Relaxed structures: TaMoIrCo5

Biaxial strain was applied to TaMoIrCo5 in the (001) plane. Positive strain is tensile. Indices refer to the conventional cell of the ordered crystal (Amm2). On the hexagonal axes of the simpler crystal in which Co and Ir aren't told apart, (001) is of the type {10-10}. The atoms and the rest of the lattice relaxed, so that the only stress is the imposed one.

TaMoIrCo5 (Amm2), +1% biaxial strain in the (001) plane, spin-polarized, relaxed in PBE (VASP):
{"group": "Amm2", "cell": {"a": 4.225, "b": 5.309, "c": 8.947}, "sites": [["Co", "2b", 0.5, 0, 0.1628], ["Co", "4d", 0, 0.2364, 0.0823], ["Co", "4e", 0.5, 0.249, 0.9187], ["Ir", "2a", 0, 0, 0.8419], ["Mo", "2a", 0, 0, 0.3333], ["Ta", "2b", 0.5, 0, 0.66]]}

TaMoIrCo5 (Amm2), +2% biaxial strain in the (001) plane, spin-polarized, relaxed in PBE (VASP):
{"group": "Amm2", "cell": {"a": 4.267, "b": 5.362, "c": 8.886}, "sites": [["Co", "2b", 0.5, 0, 0.1628], ["Co", "4d", 0, 0.2356, 0.0829], ["Co", "4e", 0.5, 0.2485, 0.9181], ["Ir", "2a", 0, 0, 0.8415], ["Mo", "2a", 0, 0, 0.3343], ["Ta", "2b", 0.5, 0, 0.6596]]}

TaMoIrCo5 (Amm2), +3% biaxial strain in the (001) plane, spin-polarized, relaxed in PBE (VASP):
{"group": "Amm2", "cell": {"a": 4.308, "b": 5.414, "c": 8.827}, "sites": [["Co", "2b", 0.5, 0, 0.1629], ["Co", "4d", 0, 0.2344, 0.0833], ["Co", "4e", 0.5, 0.2478, 0.9176], ["Ir", "2a", 0, 0, 0.841], ["Mo", "2a", 0, 0, 0.3351], ["Ta", "2b", 0.5, 0, 0.6591]]}

TaMoIrCo5 (Amm2), +3% biaxial strain in the (001) plane, other dimensions held, spin-polarized, relaxed in PBE (VASP):
{"group": "Amm2", "cell": {"a": 4.308, "b": 5.414, "c": 9.011}, "sites": [["Co", "2b", 0.5, 0, 0.1632], ["Co", "4d", 0, 0.2358, 0.0824], ["Co", "4e", 0.5, 0.249, 0.9183], ["Ir", "2a", 0, 0, 0.8413], ["Mo", "2a", 0, 0, 0.3336], ["Ta", "2b", 0.5, 0, 0.6604]]}
